Relaxed structures: WB2

Superlattices of WB2 and WC2 were built with (11-20) interfaces. Each has n planes of B and then n of C, and n was varied. Each stands free: its atoms and lattice relaxed, so the two kinds of layer share one in-plane lattice. The two pure crystals are given unstrained, in the same structure.

WB2 (R-3m), relaxed in HISS:
{"group": "R-3m", "cell": {"a": 2.911, "c": 11.479}, "sites": [["B", "6c", 0, 0, 0.1945], ["W", "3a", 0, 0, 0]]}

WBC (P2/m), 1 + 1 superlattice, relaxed in PBEsol:
{"group": "P2/m", "cell": {"a": 4.222, "b": 2.804, "c": 4.858, "beta": 112.63}, "sites": [["B", "2n", 0.4318, 0.5, 0.3016], ["C", "2m", 0.436, 0, 0.8194], ["W", "1a", 0, 0, 0], ["W", "1f", 0, 0.5, 0.5]]}

WBC (P2/m), 1 + 1 superlattice, relaxed in r2SCAN+SOC:
{"group": "P2/m", "cell": {"a": 4.254, "b": 2.807, "c": 4.868, "beta": 112.48}, "sites": [["B", "2n", 0.434, 0.5, 0.3021], ["C", "2m", 0.44, 0, 0.8211], ["W", "1a", 0, 0, 0], ["W", "1f", 0, 0.5, 0.5]]}

WBC (P2/m), 1 + 1 superlattice, relaxed in HISS:
{"group": "P2/m", "cell": {"a": 4.227, "b": 2.785, "c": 4.83, "beta": 112.38}, "sites": [["B", "2n", 0.4352, 0.5, 0.3018], ["C", "2m", 0.4411, 0, 0.8226], ["W", "1a", 0, 0, 0], ["W", "1f", 0, 0.5, 0.5]]}

WBC (P2/m), 1 + 1 superlattice, relaxed in HSE06:
{"group": "P2/m", "cell": {"a": 4.232, "b": 2.798, "c": 4.853, "beta": 112.48}, "sites": [["B", "2n", 0.4339, 0.5, 0.3018], ["C", "2m", 0.4392, 0, 0.8213], ["W", "1a", 0, 0, 0], ["W", "1f", 0, 0.5, 0.5]]}

WBC (P2/c), 2 + 2 superlattice, relaxed in PBEsol:
{"group": "P2/c", "cell": {"a": 4.217, "b": 5.632, "c": 4.839, "beta": 112.24}, "sites": [["B", "4g", 0.4253, 0.1329, 0.5518], ["C", "4g", 0.4391, 0.3823, 0.0663], ["W", "2e", 0, 0.1299, 0.75], ["W", "2e", 0, 0.3791, 0.25]]}

WBC (P2/c), 2 + 2 superlattice, relaxed in r2SCAN+SOC:
{"group": "P2/c", "cell": {"a": 4.253, "b": 5.639, "c": 4.841, "beta": 111.96}, "sites": [["B", "4g", 0.4281, 0.1332, 0.5529], ["C", "4g", 0.444, 0.3828, 0.0681], ["W", "2e", 0, 0.1293, 0.75], ["W", "2e", 0, 0.3783, 0.25]]}

WBC (P2/c), 2 + 2 superlattice, relaxed in HISS:
{"group": "P2/c", "cell": {"a": 4.224, "b": 5.595, "c": 4.804, "beta": 111.92}, "sites": [["B", "4g", 0.4293, 0.1335, 0.5533], ["C", "4g", 0.445, 0.3835, 0.069], ["W", "2e", 0, 0.1308, 0.75], ["W", "2e", 0, 0.38, 0.25]]}

WBC (P2/c), 2 + 2 superlattice, relaxed in HSE06:
{"group": "P2/c", "cell": {"a": 4.231, "b": 5.624, "c": 4.826, "beta": 112.05}, "sites": [["B", "4g", 0.4278, 0.1333, 0.5527], ["C", "4g", 0.443, 0.383, 0.0681], ["W", "2e", 0, 0.1307, 0.75], ["W", "2e", 0, 0.3798, 0.25]]}

WC2 (R-3m), unstable to distortion according to a learned potential, relaxed in HISS:
{"group": "R-3m", "cell": {"a": 2.698, "c": 11.871}, "sites": [["C", "6c", 0, 0, 0.19], ["W", "3a", 0, 0, 0]]}
